Relaxed structures: PbZn3Se2Te2

Biaxial strain was applied to PbZn3Se2Te2 in the (010) plane. Positive strain is tensile. Indices refer to the conventional cell of the ordered crystal (Cm). The atoms and the rest of the lattice relaxed, so that the only stress is the imposed one.

PbZn3Se2Te2 (Cm), relaxed in PBE+D3 (SIESTA):
{"group": "Cm", "cell": {"a": 15.79, "b": 4.252, "c": 7.331, "beta": 108.71}, "sites": [["Pb", "2a", 0.4733, 0.5, 0.3846], ["Se", "2a", 0.0762, 0, 0.7906], ["Se", "2a", 0.2944, 0.5, 0.0716], ["Te", "2a", 0.0743, 0.5, 0.251], ["Te", "2a", 0.3249, 0, 0.6166], ["Zn", "2a", 0.0082, 0.5, 0.8614], ["Zn", "2a", 0.2415, 0, 0.8941], ["Zn", "2a", 0.2554, 0.5, 0.3782]]}

PbZn3Se2Te2 (Cm), -2.4% biaxial strain in the (010) plane, relaxed in PBEsol (VASP):
{"group": "Cm", "cell": {"a": 15.117, "b": 4.262, "c": 7.059, "beta": 108.77}, "sites": [["Pb", "2a", 0.4722, 0.5, 0.4006], ["Se", "2a", 0.0779, 0, 0.8154], ["Se", "2a", 0.2956, 0.5, 0.0579], ["Te", "2a", 0.0718, 0.5, 0.2576], ["Te", "2a", 0.3248, 0, 0.6017], ["Zn", "2a", 0.0062, 0.5, 0.8612], ["Zn", "2a", 0.2448, 0, 0.887], ["Zn", "2a", 0.255, 0.5, 0.3669]]}

PbZn3Se2Te2 (Cm), -2.4% biaxial strain in the (010) plane, relaxed in PBE+D3 (SIESTA):
{"group": "Cm", "cell": {"a": 15.417, "b": 4.343, "c": 7.156, "beta": 108.74}, "sites": [["Pb", "2a", 0.4734, 0.5, 0.4013], ["Se", "2a", 0.0759, 0, 0.8168], ["Se", "2a", 0.2995, 0.5, 0.0528], ["Te", "2a", 0.0731, 0.5, 0.2662], ["Te", "2a", 0.3245, 0, 0.5979], ["Zn", "2a", 0.0046, 0.5, 0.87], ["Zn", "2a", 0.2424, 0, 0.8843], ["Zn", "2a", 0.2549, 0.5, 0.3589]]}

PbZn3Se2Te2 (Cm), -1.2% biaxial strain in the (010) plane, relaxed in PBEsol (VASP):
{"group": "Cm", "cell": {"a": 15.303, "b": 4.214, "c": 7.146, "beta": 108.77}, "sites": [["Pb", "2a", 0.4717, 0.5, 0.3937], ["Se", "2a", 0.0778, 0, 0.8035], ["Se", "2a", 0.2935, 0.5, 0.0652], ["Te", "2a", 0.0727, 0.5, 0.2527], ["Te", "2a", 0.3252, 0, 0.6093], ["Zn", "2a", 0.0079, 0.5, 0.86], ["Zn", "2a", 0.2442, 0, 0.89], ["Zn", "2a", 0.2553, 0.5, 0.374]]}

PbZn3Se2Te2 (Cm), -1.2% biaxial strain in the (010) plane, relaxed in PBE+D3 (SIESTA):
{"group": "Cm", "cell": {"a": 15.606, "b": 4.295, "c": 7.244, "beta": 108.74}, "sites": [["Pb", "2a", 0.4733, 0.5, 0.3931], ["Se", "2a", 0.0762, 0, 0.8034], ["Se", "2a", 0.297, 0.5, 0.0627], ["Te", "2a", 0.0735, 0.5, 0.2581], ["Te", "2a", 0.3247, 0, 0.6074], ["Zn", "2a", 0.0064, 0.5, 0.8654], ["Zn", "2a", 0.2422, 0, 0.8894], ["Zn", "2a", 0.255, 0.5, 0.3688]]}

PbZn3Se2Te2 (Cm), +1.2% biaxial strain in the (010) plane, relaxed in PBEsol (VASP):
{"group": "Cm", "cell": {"a": 15.674, "b": 4.132, "c": 7.32, "beta": 108.77}, "sites": [["Pb", "2a", 0.4723, 0.5, 0.382], ["Se", "2a", 0.0774, 0, 0.785], ["Se", "2a", 0.2907, 0.5, 0.0781], ["Te", "2a", 0.0744, 0.5, 0.2435], ["Te", "2a", 0.3249, 0, 0.6222], ["Zn", "2a", 0.0102, 0.5, 0.8567], ["Zn", "2a", 0.2422, 0, 0.896], ["Zn", "2a", 0.2562, 0.5, 0.3848]]}

PbZn3Se2Te2 (Cm), +1.2% biaxial strain in the (010) plane, relaxed in PBE+D3 (SIESTA):
{"group": "Cm", "cell": {"a": 15.985, "b": 4.209, "c": 7.42, "beta": 108.74}, "sites": [["Pb", "2a", 0.0261, 0, 0.6227], ["Se", "2a", 0.2072, 0, 0.9208], ["Se", "2a", 0.4241, 0.5, 0.2196], ["Te", "2a", 0.1753, 0.5, 0.3752], ["Te", "2a", 0.4245, 0, 0.755], ["Zn", "2a", 0.2439, 0, 0.6148], ["Zn", "2a", 0.2598, 0.5, 0.1017], ["Zn", "2a", 0.4908, 0, 0.1419]]}

PbZn3Se2Te2 (Cm), +2.4% biaxial strain in the (010) plane, relaxed in PBEsol (VASP):
{"group": "Cm", "cell": {"a": 15.86, "b": 4.099, "c": 7.407, "beta": 108.77}, "sites": [["Pb", "2a", 0.4726, 0.5, 0.377], ["Se", "2a", 0.0773, 0, 0.7777], ["Se", "2a", 0.2895, 0.5, 0.0836], ["Te", "2a", 0.075, 0.5, 0.2396], ["Te", "2a", 0.3244, 0, 0.6269], ["Zn", "2a", 0.0117, 0.5, 0.8559], ["Zn", "2a", 0.2414, 0, 0.8985], ["Zn", "2a", 0.2564, 0.5, 0.3891]]}

PbZn3Se2Te2 (Cm), +2.4% biaxial strain in the (010) plane, relaxed in PBE+D3 (SIESTA):
{"group": "Cm", "cell": {"a": 16.175, "b": 4.175, "c": 7.508, "beta": 108.74}, "sites": [["Pb", "2a", 0.4745, 0.5, 0.3721], ["Se", "2a", 0.0763, 0, 0.7729], ["Se", "2a", 0.2914, 0.5, 0.0862], ["Te", "2a", 0.076, 0.5, 0.239], ["Te", "2a", 0.3243, 0, 0.6306], ["Zn", "2a", 0.0102, 0.5, 0.8544], ["Zn", "2a", 0.2397, 0, 0.902], ["Zn", "2a", 0.2559, 0.5, 0.391]]}

PbZn3Se2Te2 (Cm), +2.4% biaxial strain in the (010) plane, other dimensions held, relaxed in PBEsol (VASP):
{"group": "Cm", "cell": {"a": 15.86, "b": 4.17, "c": 7.407, "beta": 108.77}, "sites": [["Pb", "2a", 0.473, 0.5, 0.3761], ["Se", "2a", 0.0769, 0, 0.7796], ["Se", "2a", 0.289, 0.5, 0.082], ["Te", "2a", 0.0747, 0.5, 0.2404], ["Te", "2a", 0.324, 0, 0.6252], ["Zn", "2a", 0.0124, 0.5, 0.8556], ["Zn", "2a", 0.2415, 0, 0.8998], ["Zn", "2a", 0.2568, 0.5, 0.3896]]}

PbZn3Se2Te2 (Cm), +2.4% biaxial strain in the (010) plane, other dimensions held, relaxed in PBE+D3 (SIESTA):
{"group": "Cm", "cell": {"a": 16.175, "b": 4.252, "c": 7.508, "beta": 108.74}, "sites": [["Pb", "2a", 0.4752, 0.5, 0.3712], ["Se", "2a", 0.0757, 0, 0.7754], ["Se", "2a", 0.2906, 0.5, 0.084], ["Te", "2a", 0.0758, 0.5, 0.2399], ["Te", "2a", 0.324, 0, 0.6288], ["Zn", "2a", 0.0109, 0.5, 0.8543], ["Zn", "2a", 0.2398, 0, 0.9031], ["Zn", "2a", 0.2563, 0.5, 0.3916]]}
